Computed properties of SrPb3Ge2Se8 (C2)

SrPb3Ge2Se8 was built from Sr2GeSe4 (Ama2) by replacing 75% of the Sr by Pb in an ordered pattern.

Method
VASP relaxed the cell in r2SCAN, with PBE PAW potentials (Ge_d, Se, Sr_sv, Pb_d), a 500 eV cutoff, Gaussian smearing of 0.02 eV. That geometry also served for the hybrid HSE06 (VASP). A copy was also relaxed with PBEsol (VASP).

Computing times, on virtual CPUs of a shared AMD EPYC server
Method | k-points | One run
r2SCAN (VASP) | 3×5×5 | not given
r2SCAN (GPAW) | 3×5×5 | 8.8 min on 8 CPUs
PBEsol (VASP) | 3×5×5 | not given
HSE06 (VASP) | 2×3×3 | not given
One run is the wall time to compute the 14-atom cell from scratch, at fixed geometry with those k-points, plus any analysis of its bands, orbitals and charges, which differs between methods.

Spin-orbit coupling is left out of the properties listed below, though the crystal holds Pb.

Structure
{"space_group": "C2 (No. 5)", "abc_angstrom": [10.441, 7.527, 10.308], "angles": [90, 91.1, 90], "sites": [["Ge", "4c", 0.2249, 0.5355, 0.2506], ["Se", "4c", 0.0783, 0.1924, 0.7442], ["Se", "4c", 0.0579, 0.7506, 0.2478], ["Se", "4c", 0.2192, 0.3547, 0.0625], ["Se", "4c", 0.2193, 0.3568, 0.4389], ["Sr", "2a", 0, 0.0115, 0], ["Pb", "2b", 0, 0.9838, 0.5], ["Pb", "4c", 0.3107, 0.0721, 0.2546]]}

Stability
At 0 K, the machine-learned potential PET-OMAD-S finds no imaginary vibration in a supercell of 56 atoms. Its r2SCAN energy of mixing from Sr2GeSe4 and Pb2GeSe4 in the Ama2 structure is −6 meV/atom.

Properties
Method | Band gap (eV) | Formation energy (eV/atom) | Volume per atom (Å³) | Harmonic-mean electron mass (m_e)
r2SCAN | 1.83 | −0.770 | 28.92 | 0.677
HSE06 | 2.25 | n/a | n/a | n/a
PBEsol | 1.32 | −0.628 | 27.43 | n/a

In r2SCAN the gap is indirect; the valence edge is mainly Se p; the conduction edge is mainly Se p, Pb p and Ge s.